Relaxed structures: Hf5ZrN6

The amount of Se in Hf5ZrN6 was varied, by putting it in place of one N atom (next to 5 Hf and 1 Zr) in cells of 24 and 12 atoms. In each cell the atoms and the lattice relaxed.

Hf5ZrN6 (C2/m), relaxed in PBEsol (VASP):
{"group": "C2/m", "cell": {"a": 16.551, "b": 3.179, "c": 5.514, "beta": 109.44}, "sites": [["Hf", "2a", 0, 0, 0], ["Hf", "4i", 0.166, 0, 0.4999], ["Hf", "4i", 0.167, 0.5, 0.0001], ["N", "4i", 0.0846, 0.5, 0.2461], ["N", "4i", 0.0858, 0, 0.7578], ["N", "4i", 0.25, 0.5, 0.7488], ["Zr", "2d", 0, 0.5, 0.5]]}

Se substituting for N (next to 5 Hf and 1 Zr) in Hf5ZrN6 (C2/m), 8.33% Se, relaxed in PBEsol (VASP):
24
Lattice="0.0004 6.4752 -0.0003 1.8704 -3.2372 -5.2866 -8.4368 1.6182 -0.0068" pbc="T T T"
Hf -0.925 -1.614 -5.282
Hf -0.957 1.619 -5.283
Se -5.621 0 -3.978
N -0.034 0.012 -3.997
N -2.805 1.629 -3.964
N -5.602 3.238 -3.994
N -0.035 3.228 -4.008
N -2.804 4.846 -3.974
Hf -1.888 -0.004 -2.653
Zr -7.469 3.235 -2.637
Hf -1.867 3.238 -2.647
Hf -4.608 1.771 -2.52
Hf -4.604 4.698 -2.523
Zr 0.759 4.862 -2.518
N -1.13 4.868 -1.361
N -3.747 0.006 -1.315
N -6.529 1.616 -1.286
N -0.968 1.611 -1.318
N -3.592 3.227 -1.27
N -6.531 4.858 -1.286
Hf -5.442 3.231 -0.129
Hf -0.091 3.393 -0.137
Hf -0.084 6.325 -0.14
Hf -5.651 6.476 -0.014

Se substituting for N (next to 5 Hf and 1 Zr) in Hf5ZrN6 (C2/m), 16.7% Se, relaxed in PBEsol (VASP):
12
Lattice="0 3.236 0 -1.9014 0 5.428 8.6386 -1.618 0.029" pbc="T T T"
Hf 5.749 0 0.043
Se 0.973 1.618 1.35
N 6.675 1.618 1.328
N 3.869 0 1.388
Hf 4.813 1.618 2.706
Zr 7.529 0 2.872
Hf 2.095 0 3.023
N 5.585 0 4.041
N 0.055 0 4.124
N 3.05 1.618 4.146
Hf 6.562 1.618 5.147
Hf 1.156 1.618 5.316
